Relaxed structures: SrCaAg2

The outermost plane of Ca on both faces of a (110) film of SrCaAg2 was replaced by Mg, Y or Ba. The film has 16 atoms in its cell. They relaxed, at the in-plane lattice that an earlier step gave it.

A (110) film of SrCaAg2, about 11 Å thick, relaxed in PBEsol:
16
Lattice="7.4199 0 0 0 5.3073 0 0 0 20.9634" pbc="T T F"
Sr 0 2.654 6.326
Ca 3.71 2.654 6.391
Ag 2.153 0 6.821
Ag 5.267 0 6.821
Ag 2.037 2.654 8.86
Ag 5.383 2.654 8.86
Sr 0 0 9.192
Ca 3.71 0 9.333
Ca 3.71 2.654 11.63
Sr 0 2.654 11.771
Ag 2.037 0 12.104
Ag 5.383 0 12.104
Ag 2.153 2.654 14.142
Ag 5.267 2.654 14.142
Sr 0 0 14.637
Ca 3.71 0 14.573

A (110) film of SrCaAg2, about 11 Å thick, with Mg for the outermost Ca, relaxed in PBEsol:
16
Lattice="7.4199 0 0 0 5.3073 0 0 0 21.3115" pbc="T T F"
Sr 0 2.654 6.515
Ag 2.27 0 6.943
Ag 5.15 0 6.943
Mg 3.71 2.654 7.049
Ag 1.92 2.654 9.149
Ag 5.5 2.654 9.149
Sr 0 0 9.354
Ca 3.71 0 9.501
Ca 3.71 2.654 11.81
Sr 0 2.654 11.957
Ag 1.92 0 12.162
Ag 5.5 0 12.162
Mg 3.71 0 14.263
Ag 2.27 2.654 14.368
Ag 5.15 2.654 14.368
Sr 0 0 14.797

A (110) film of SrCaAg2, about 11 Å thick, with Y for the outermost Ca, relaxed in PBEsol:
16
Lattice="7.4199 0 0 0 5.3073 0 0 0 21.3115" pbc="T T F"
Sr 0 2.654 6.408
Y 3.71 2.654 6.846
Ag 2.209 0 6.934
Ag 5.211 0 6.934
Ag 1.926 2.654 9.111
Ag 5.494 2.654 9.111
Sr 0 0 9.289
Ca 3.71 0 9.51
Ca 3.71 2.654 11.802
Sr 0 2.654 12.022
Ag 1.926 0 12.2
Ag 5.494 0 12.2
Ag 2.209 2.654 14.377
Ag 5.211 2.654 14.377
Y 3.71 0 14.465
Sr 0 0 14.904

A (110) film of SrCaAg2, about 11 Å thick, with Ba for the outermost Ca, relaxed in PBEsol:
16
Lattice="7.4199 0 0 0 5.3073 0 0 0 21.3115" pbc="T T F"
Ba 3.71 2.654 6.045
Sr 0 2.654 6.616
Ag 1.99 0 7.045
Ag 5.43 0 7.045
Ag 2.145 2.654 8.98
Ag 5.275 2.654 8.98
Sr 0 0 9.442
Ca 3.71 0 9.477
Ca 3.71 2.654 11.834
Sr 0 2.654 11.87
Ag 2.145 0 12.332
Ag 5.275 0 12.332
Ag 1.99 2.654 14.266
Ag 5.43 2.654 14.266
Sr 0 0 14.695
Ba 3.71 0 15.266
